Relaxed structures: TiCo4Au

In TiCo4Au, one Au atom in 4 was replaced by Cu, Ag or Pt. All runs used one cell of 24 atoms, in which the atoms and the lattice relaxed.

TiCo4Au (F-43m), spin-polarized, relaxed in PBEsol (VASP) (doubtful):
{"group": "F-43m", "cell": {"a": 6.627}, "sites": [["Au", "4d", 0.25, 0.25, 0.75], ["Co", "16e", 0.125, 0.125, 0.375], ["Ti", "4a", 0, 0, 0]]}

Cu substituting for Au in TiCo4Au (F-43m), 1 in 4, spin-polarized, relaxed in r2SCAN (VASP) (doubtful):
{"group": "P-43m", "cell": {"a": 6.697}, "sites": [["Au", "3d", 0, 0, 0.5], ["Co", "4e", 0.1241, 0.1241, 0.1241], ["Co", "12i", 0.1284, 0.3773, 0.3773], ["Cu", "1b", 0.5, 0.5, 0.5], ["Ti", "4e", 0.2496, 0.2496, 0.7504]]}

Cu substituting for Au in TiCo4Au (F-43m), 1 in 4, spin-polarized, relaxed in PBEsol (VASP):
{"group": "P-43m", "cell": {"a": 6.597}, "sites": [["Au", "3d", 0, 0, 0.5], ["Co", "4e", 0.1253, 0.1253, 0.1253], ["Co", "12i", 0.1294, 0.3772, 0.3772], ["Cu", "1b", 0.5, 0.5, 0.5], ["Ti", "4e", 0.2522, 0.2522, 0.7478]]}

Ag substituting for Au in TiCo4Au (F-43m), 1 in 4, spin-polarized, relaxed in r2SCAN (VASP) (doubtful):
{"group": "P-43m", "cell": {"a": 6.729}, "sites": [["Ag", "1b", 0.5, 0.5, 0.5], ["Au", "3d", 0, 0, 0.5], ["Co", "4e", 0.1238, 0.1238, 0.1238], ["Co", "12i", 0.1245, 0.3754, 0.3754], ["Ti", "4e", 0.2471, 0.2471, 0.7529]]}

Ag substituting for Au in TiCo4Au (F-43m), 1 in 4, spin-polarized, relaxed in PBEsol (VASP) (doubtful):
{"group": "P-43m", "cell": {"a": 6.627}, "sites": [["Ag", "1b", 0.5, 0.5, 0.5], ["Au", "3d", 0, 0, 0.5], ["Co", "4e", 0.1249, 0.1249, 0.1249], ["Co", "12i", 0.1251, 0.3751, 0.3751], ["Ti", "4e", 0.2486, 0.2486, 0.7514]]}

Pt substituting for Au in TiCo4Au (F-43m), 1 in 4, spin-polarized, relaxed in r2SCAN (VASP) (doubtful):
{"group": "P-43m", "cell": {"a": 6.712}, "sites": [["Au", "3d", 0, 0, 0.5], ["Co", "4e", 0.1252, 0.1252, 0.1252], ["Co", "12i", 0.1259, 0.3767, 0.3767], ["Pt", "1b", 0.5, 0.5, 0.5], ["Ti", "4e", 0.2543, 0.2543, 0.7457]]}

Pt substituting for Au in TiCo4Au (F-43m), 1 in 4, spin-polarized, relaxed in PBEsol (VASP):
{"group": "P-43m", "cell": {"a": 6.618}, "sites": [["Au", "3d", 0, 0, 0.5], ["Co", "4e", 0.1256, 0.1256, 0.1256], ["Co", "12i", 0.1271, 0.376, 0.376], ["Pt", "1b", 0.5, 0.5, 0.5], ["Ti", "4e", 0.2539, 0.2539, 0.7461]]}
